Relaxed structures: ZrCo6Ge6

Biaxial strain was applied to ZrCo6Ge6 in the (0001) plane. Positive strain is tensile. The atoms and the rest of the lattice relaxed, so that the only stress is the imposed one.

ZrCo6Ge6 (P6/mmm), -1.5% biaxial strain in the (0001) plane, relaxed in PBE (GPAW):
{"group": "P6/mmm", "cell": {"a": 4.992, "c": 7.842}, "sites": [["Co", "6i", 0, 0.5, 0.2497], ["Ge", "2c", "1/3", "2/3", 0], ["Ge", "2d", "1/3", "2/3", 0.5], ["Ge", "2e", 0, 0, 0.3399], ["Zr", "1a", 0, 0, 0]]}

ZrCo6Ge6 (P6/mmm), +1.5% biaxial strain in the (0001) plane, relaxed in PBE (GPAW):
{"group": "P6/mmm", "cell": {"a": 5.144, "c": 7.715}, "sites": [["Co", "6i", 0, 0.5, 0.2498], ["Ge", "2c", "1/3", "2/3", 0], ["Ge", "2d", "1/3", "2/3", 0.5], ["Ge", "2e", 0, 0, 0.3397], ["Zr", "1a", 0, 0, 0]]}
